Crystal record: La2SbTe (Fd-3m)

This crystal was modelled from Y2SbTe (R-3m) by rearranging the Sb and Te atoms into a pattern of space group Fd-3m, then replacing Y by La.

Method
Structure relaxed by PBEsol in the program VASP. Relaxed separately: the machine-learned potential PET-MAD-S 1.6.

Computing times, on virtual CPUs of a shared AMD EPYC server
Method | k-points | One run
PBEsol (VASP) | 5×5×5 | 3.1 min on 12 CPUs
r2SCAN (VASP) | 5×5×5 | 13 min on 8 CPUs
PET-MAD-S 1.6 | n/a | under 1 s on 1 CPU
One run is the wall time to compute the 16-atom cell from scratch, at fixed geometry with those k-points, plus any analysis of its bands, orbitals and charges, which differs between methods.

The density of states is a broadened average over interpolated bands, and can be 20% or more from the value at the Fermi level itself.

Structure
The crystal is cubic (Fd-3m). Its primitive cell in POSCAR format:
La2SbTe
1.0
-4.5503 -2.6224 7.4173
0.0041 -5.2472 -7.4206
4.538 -2.6248 7.4239
La Sb Te
8 4 4
Direct
0.76 0.749 0.751
0.7555 0.2445 0.2555
0.251 0.749 0.26
0.251 0.24 0.751
0.7555 0.7535 0.2555
0.7555 0.2445 0.7465
0.251 0.749 0.751
0.2465 0.2445 0.2555
0.0033 0.9967 0.0033
0.0033 0.4967 0.5033
0.5033 0.9967 0.5033
0.0033 0.9967 0.5033
0.5033 0.4967 0.0033
0.0033 0.4967 0.0033
0.5033 0.9967 0.0033
0.5033 0.4967 0.5033

Properties
Formation energy (eV/atom): PBEsol gives −1.464, PET-MAD-S 1.6 gives −1.744
Volume per atom (Å³): PBEsol gives 33.18, PET-MAD-S 1.6 gives 34.63
Bulk modulus (GPa): PET-MAD-S 1.6 gives 52
Density of states within 0.4 eV of E_F (states/eV per atom): PBEsol gives 0.46

It has no band gap in PBEsol, and the states at the Fermi level are mainly La d and La f.

Stability
At 0 K, PET-MAD-S 1.6 finds no imaginary vibration at the zone centre.